Cubic NbOsAs from first principles

NbOsAs was derived from NbOsSb (F-43m) by replacing Sb by As.

Structure relaxed by r2SCAN in the program VASP. Relaxed separately: the hybrid HSE06 (VASP).

Computing times, on virtual CPUs of a shared Intel Xeon server
Method | k-points | One run
r2SCAN (VASP) | 10×10×10 | not given
revTPSS (VASP) | 10×10×10 | not given
TPSSh (VASP) | 4×4×4 | not given
HSE06 (VASP) | 4×4×4 | not given
RPA@r2SCAN (VASP) | n/a | not given
PBEsol+DMFT (w2dynamics) | 18×18×18 | 7.8 min on 8 CPUs
One run is the wall time to compute the 3-atom cell from scratch, at fixed geometry with those k-points, plus any analysis of its bands, orbitals and charges, which differs between methods. Semilocal runs correct the energies, forces and stresses of TPSSh (VASP) and HSE06 (VASP) for a coarse k-mesh, and a single run's time leaves them out. The RPA's time for a cell covers about twenty starts of its program, on the primitive cell and several k-meshes, which count as one run. DMFT's k-points and times are for primitive cells, which can have fewer atoms, and one run covers its bands and all the iterations of its loop.

Spin-orbit coupling is left out of the gap, though the crystal holds Os. A mobility here is the drift mobility that phonons alone allow, with no impurities, defects or alloy disorder; a Hall mobility can be 0.6 to 2 times that. It is from the Boltzmann equation at the r2SCAN geometry, with bands fitted to a separate HSE06 run and spin–orbit coupling added. The phonons and couplings are PBEsol's, as the program for them takes no meta-GGA. The phonons are adjusted to match the speeds of sound and zone-centre vibrations of r2SCAN (VASP), and PBEsol's permittivity is lowered by a rule tuned to measured ones. In tests with r2SCAN the mobility was 0.7 to 1.2 times the highest measured one for the purest crystals (Si, Ge, GaAs and InP). Across 33 crystals this ratio was typically 1.3, as it was with PBEsol, and between 0.8 and 5 in four cases out of five. A change of under about 10% can be numerical. The HSE06 k-mesh is coarse, which can put its gap about 0.05 eV off.

data_NbOsAs
_symmetry_space_group_name_H-M 'F-43m'
_symmetry_Int_Tables_number 216
_cell_length_a 5.986
_cell_length_b 5.986
_cell_length_c 5.986
_cell_angle_alpha 90
_cell_angle_beta 90
_cell_angle_gamma 90
loop_
_atom_site_label
_atom_site_fract_x
_atom_site_fract_y
_atom_site_fract_z
Nb1 0 0 0
As1 0 0 0.5
Os1 0.25 0.25 0.25

Property | r2SCAN | HSE06
Band gap (eV) | 0.49 | 0.98
Formation energy (eV/atom) | −0.442 | −0.536
Volume per atom (Å³) | 17.88 | 17.59
Electron mobility at 300 K (mean over directions), in cm²/(V s) | 505 | n/a

In r2SCAN the gap is indirect; the conduction edge is mainly Nb d. GAM in the program VASP disagrees on the formation energy, giving 0.148 eV/atom. The machine-learned potential MACE-MPA-0 disagrees on the formation energy, giving −0.176 eV/atom. Dynamical mean-field theory (PBEsol+DMFT in w2dynamics; U = 3 eV and J = 0.48 eV on Nb d; a static U of 2 eV on As p) describes the paramagnet at 600 K. Such results depend on U and J, and a gap is typically 0.6 eV off. The paramagnet is an insulator, whose states are 29% Nb d just below the gap and 73% just above. It has a gap of about 0.3 eV and no large unscreened d moment.

At 0 K, r2SCAN finds no imaginary vibration at the zone centre. The RPA's numerical error is about 5 meV per atom in a crystal with a clear gap and 15 in one without, or at times three times that, so it doesn't resolve smaller differences. In RPA@r2SCAN (VASP), at the r2SCAN geometry, this crystal's formation energy from the elements is −0.337 eV/atom.